Relaxed structures: ZrTi5C6

In ZrTi5C6, every Zr atom was replaced by Nb, Hf or Ta. Each began in the structure of ZrTi5C6, and the atoms and the lattice relaxed within its symmetry.

HfTi5C6 (P-3m1), relaxed in PBEsol:
{"group": "P-3m1", "cell": {"a": 3.079, "c": 15.039}, "sites": [["C", "2c", 0, 0, 0.2547], ["C", "2d", "1/3", "2/3", 0.4182], ["C", "2d", "1/3", "2/3", 0.9088], ["Hf", "1a", 0, 0, 0], ["Ti", "1b", 0, 0, 0.5], ["Ti", "2d", "1/3", "2/3", 0.173], ["Ti", "2d", "1/3", "2/3", 0.6635]]}

TaTi5C6 (P-3m1), relaxed in r2SCAN:
{"group": "P-3m1", "cell": {"a": 3.082, "c": 15.05}, "sites": [["C", "2c", 0, 0, 0.2515], ["C", "2d", "1/3", "2/3", 0.4172], ["C", "2d", "1/3", "2/3", 0.9145], ["Ta", "1a", 0, 0, 0], ["Ti", "1b", 0, 0, 0.5], ["Ti", "2d", "1/3", "2/3", 0.171], ["Ti", "2d", "1/3", "2/3", 0.6645]]}

TaTi5C6 (P-3m1), relaxed in PBEsol:
{"group": "P-3m1", "cell": {"a": 3.06, "c": 14.929}, "sites": [["C", "2c", 0, 0, 0.2519], ["C", "2d", "1/3", "2/3", 0.4173], ["C", "2d", "1/3", "2/3", 0.9138], ["Ta", "1a", 0, 0, 0], ["Ti", "1b", 0, 0, 0.5], ["Ti", "2d", "1/3", "2/3", 0.171], ["Ti", "2d", "1/3", "2/3", 0.6645]]}
